Ba2MgWSe6 (Fm-3m)

Ba2MgWSe6 was derived from Ba2MgWO6 (Fm-3m) by replacing O by Se.

How was it computed?
VASP relaxed the cell in r2SCAN, with PBE PAW potentials (Mg, Se, Ba_sv_GW, W_sv), a 520 eV cutoff, Gaussian smearing of 0.1 eV. A copy was also relaxed with PBEsol (Quantum ESPRESSO), the machine-learned potential PET-MAD-S 1.6 and AM05 (VASP).

Computing times, on virtual CPUs of a shared Intel Xeon server
Method | k-points | One run
r2SCAN (VASP) | 6×6×6 | not given
r2SCAN (GPAW) | 6×6×6 | 3.9 min on 8 CPUs
PBEsol (Quantum ESPRESSO) | 6×6×6 | not given
AM05 (VASP) | 6×6×6 | not given
TPSS (VASP) | 6×6×6 | not given
HSE06 (VASP) | 4×4×4 | not given
PET-MAD-S 1.6 | n/a | under 1 s on 1 CPU
One run is the wall time to compute the 10-atom cell from scratch, at fixed geometry with those k-points, plus any analysis of its bands, orbitals and charges, which differs between methods.

A machine-learned potential finds that this structure, once disturbed, distorts and gains at least 53 meV per atom.

Where are the atoms?
The crystal is cubic (Fm-3m). Its primitive cell in fractional coordinates:
a, b, c = 7.232, 7.232, 7.232 Å; α, β, γ = 60°, 60°, 60°
Se 0.7554 0.7554 0.2446
Se 0.2446 0.7554 0.2446
Se 0.7554 0.2446 0.2446
Se 0.2446 0.2446 0.7554
Se 0.7554 0.2446 0.7554
Se 0.2446 0.7554 0.7554
Mg 0.5 0.5 0.5
Ba 0.75 0.75 0.75
Ba 0.25 0.25 0.25
W 0 0 0

Mg has 6 Se at 2.61 Å; W has 6 Se at 2.50 Å.

What is known of its stability?
At 0 K, PBEsol finds it unstable, with imaginary vibration at the zone centre (down to 60i cm⁻¹).

What does the calculation predict?
Property | r2SCAN | PBEsol | PET-MAD-S 1.6 | AM05
Formation energy (eV/atom) | −1.235 | −1.032 | n/a | −1.001
Volume per atom (Å³) | 26.74 | 25.89 | 26.53 | 26.04
Bulk modulus (GPa) | n/a | 57 | 58 | n/a
Shear modulus (GPa) | n/a | 16 | 25 | n/a
Debye temperature from elasticity (K) | n/a | 183 | 228 | n/a
Highest TO phonon at Γ (cm⁻¹) | n/a | 275 | 270 | n/a

It has no band gap in r2SCAN.